Relaxed structures: Pt3NiSi4

The amount of Cu in Pt3NiSi4 was varied, by putting it in place of one Si atom (next to 1 Ni, 5 Pt and 2 Si) in cells of 32 and 16 atoms. In each cell the atoms and the lattice relaxed.

Cu substituting for Si (next to 1 Ni, 5 Pt and 2 Si) in Pt3NiSi4 (P21/m), 6.25% Cu, relaxed in r2SCAN:
32
Lattice="-5.4617 3.496 -0.0036 5.4617 3.496 0.0036 -0.0066 -3.496 -11.9031" pbc="T T T"
Si -0.98 -0.864 -11.471
Si -0.98 2.612 -11.471
Pt -2.783 0.874 -10.653
Pt 2.691 0.874 -10.708
Pt -0.054 -2.622 -10.077
Pt -0.048 0.874 -10.063
Si 1.808 -0.857 -9.249
Si 1.808 2.605 -9.249
Si -1.818 0.874 -8.306
Si 3.66 0.874 -8.306
Pt -0.022 -0.863 -7.719
Pt -0.022 2.611 -7.719
Ni -2.75 2.634 -7.056
Ni 2.711 2.61 -7.052
Si 1.106 0.874 -6.41
Si 1.05 4.37 -6.446
Si -1.104 -0.83 -5.443
Si -1.104 2.578 -5.443
Ni -2.748 0.874 -4.986
Ni 2.788 0.874 -4.842
Pt 0.104 0.874 -4.234
Pt 0.012 4.37 -4.212
Si -3.585 2.563 -3.536
Si 1.877 2.681 -3.533
Cu -1.876 0.874 -2.678
Si -1.786 4.37 -2.632
Pt 0.018 2.653 -1.851
Pt 0.018 6.087 -1.851
Pt 2.7 2.518 -1.121
Pt -2.762 2.726 -1.125
Si 0.932 0.874 -0.497
Si 1.034 4.37 -0.513

Cu substituting for Si (next to 1 Ni, 5 Pt and 2 Si) in Pt3NiSi4 (P21/m), 6.25% Cu, relaxed in PBEsol:
32
Lattice="-5.4422 3.4873 -0.0053 5.4422 3.4873 0.0053 -0.0103 -3.4873 -11.8394" pbc="T T T"
Si -0.978 -0.862 -11.401
Si -0.978 2.606 -11.401
Pt 2.697 0.872 -10.66
Pt -2.759 0.872 -10.608
Pt -0.039 -2.615 -10.005
Pt -0.034 0.872 -9.997
Si 1.795 -0.855 -9.207
Si 1.795 2.598 -9.207
Si -1.821 0.872 -8.248
Si 3.641 0.872 -8.246
Pt -0.041 -0.857 -7.684
Pt -0.041 2.601 -7.684
Ni -2.759 2.628 -7.008
Ni 2.683 2.603 -7.003
Si 1.097 0.872 -6.376
Si 1.041 4.359 -6.421
Si -1.1 -0.825 -5.405
Si -1.1 2.569 -5.405
Ni -2.727 0.872 -4.976
Ni 2.787 0.872 -4.828
Pt 0.119 0.872 -4.189
Pt 0.024 4.359 -4.182
Si -3.568 2.551 -3.531
Si 1.874 2.68 -3.526
Cu -1.877 0.872 -2.668
Si -1.781 4.359 -2.613
Pt 0.005 2.642 -1.854
Pt 0.005 6.076 -1.854
Pt 2.681 2.52 -1.111
Pt -2.761 2.711 -1.116
Si 0.928 0.872 -0.498
Si 1.027 4.359 -0.52

Cu substituting for Si (next to 1 Ni, 5 Pt and 2 Si) in Pt3NiSi4 (P21/m), 12.5% Cu, relaxed in r2SCAN:
16
Lattice="0 -3.4587 0 -5.4431 0 0.0099 0.0231 0 -12.0433" pbc="T T T"
Si -0.944 -0.865 -11.643
Pt -2.757 -2.594 -10.767
Pt -0.039 -2.594 -10.2
Si -3.633 -0.865 -9.348
Si -1.781 -2.594 -8.422
Pt 0.001 -0.865 -7.808
Ni -2.712 -0.865 -7.156
Si -4.36 -2.594 -6.478
Si -1.092 -0.865 -5.478
Ni -2.672 -2.594 -5.031
Pt -5.326 -2.594 -4.293
Si -3.507 -0.865 -3.49
Cu -1.854 -2.594 -2.72
Pt 0.002 -0.865 -1.849
Pt -2.794 -0.865 -1.074
Si -4.449 -2.594 -0.52

Cu substituting for Si (next to 1 Ni, 5 Pt and 2 Si) in Pt3NiSi4 (P21/m), 12.5% Cu, relaxed in PBEsol:
16
Lattice="0 -3.4465 0 -5.4246 0 0.0063 0.0152 0 -11.9805" pbc="T T T"
Si -0.945 -0.862 -11.576
Pt -2.736 -2.585 -10.726
Pt -0.029 -2.585 -10.131
Si -3.63 -0.862 -9.309
Si -1.787 -2.585 -8.367
Pt -0.021 -0.862 -7.773
Ni -2.724 -0.862 -7.109
Si -4.354 -2.585 -6.45
Si -1.088 -0.862 -5.444
Ni -2.658 -2.585 -5.017
Pt -5.297 -2.585 -4.253
Si -3.488 -0.862 -3.484
Cu -1.854 -2.585 -2.708
Pt -0.01 -0.862 -1.855
Pt -2.789 -0.862 -1.07
Si -4.44 -2.585 -0.526
